Relaxed structures: HgSbSeS2

In a sheet of HgSbSeS2, every Sb atom was replaced by P, Nb, Ta or Bi. Each began in the structure of HgSbSeS2, and the atoms and the in-plane lattice relaxed within its symmetry.

A sheet of HgPSeS2, relaxed in PBEsol (VASP):
10
Lattice="6.3971 -0.0536 0 -3.1175 5.4717 0 0 0 18.0923" pbc="T T F"
Se 3.726 3.808 6.872
S 0.517 5.094 7.482
S 0.946 1.741 7.611
P -1.458 5.319 7.933
Hg 4.681 1.739 8.25
Hg 1.676 2.924 9.842
P -1.7 4.869 10.159
S -0.986 2.975 10.481
S 2.722 5.04 10.61
Se 2.63 0.854 11.22

A sheet of HgNbSeS2, relaxed in PBEsol (VASP):
10
Lattice="6.5145 -0.3742 0 -3.4421 5.7306 0 0 0 18.326" pbc="T T F"
Se 3.963 3.771 6.22
S 0.938 2.15 7.606
Nb 1.703 0.024 7.779
S 3.944 -0.037 7.771
Hg 4.628 2.353 8.277
Hg 1.613 2.08 10.049
Nb -1.976 4.783 10.547
S 2.297 4.47 10.555
S -1.211 2.657 10.72
Se 2.279 0.662 12.106

A sheet of HgTaSeS2, relaxed in PBEsol (VASP):
10
Lattice="6.5836 -0.3588 0 -3.4632 5.7224 0 0 0 18.326" pbc="T T F"
Se 4.031 3.81 6.219
S 0.955 2.147 7.62
S 3.999 -0.006 7.739
Ta 1.755 0.033 7.787
Hg 4.682 2.369 8.263
Hg 1.639 2.079 10.063
Ta -2.017 4.773 10.539
S 2.323 4.454 10.587
S -1.217 2.659 10.706
Se 2.29 0.638 12.107

A sheet of HgBiSeS2, relaxed in PBEsol (VASP) (doubtful):
10
Lattice="6.4287 0.7648 0 -2.4302 5.285 0 0 0 18.4338" pbc="T T F"
Se -1.077 4.349 6.295
S 3.338 5.656 7.141
Hg -0.526 2.101 7.572
S 1.967 2.619 8.333
Bi 0.417 5.531 8.51
Bi 4.149 5.413 9.924
S 5.03 3.04 10.101
Hg 1.093 2.794 10.862
S 1.228 5.288 11.293
Se 1.645 0.546 12.139

A sheet of HgPSeS2, held on the lattice of HgSbSeS2, relaxed in PBEsol (VASP):
10
Lattice="6.5243 0.0161 0 -3.1178 5.6753 0 0 0 18.2965" pbc="T T F"
Se 4.042 4.111 6.903
S 0.629 5.47 7.689
S 0.968 1.778 7.753
P -1.376 5.581 8.055
Hg 4.729 1.987 8.35
Hg 1.808 2.951 9.946
P -1.73 5.015 10.241
S -0.956 3.144 10.543
S 2.789 5.143 10.607
Se 2.494 0.827 11.394
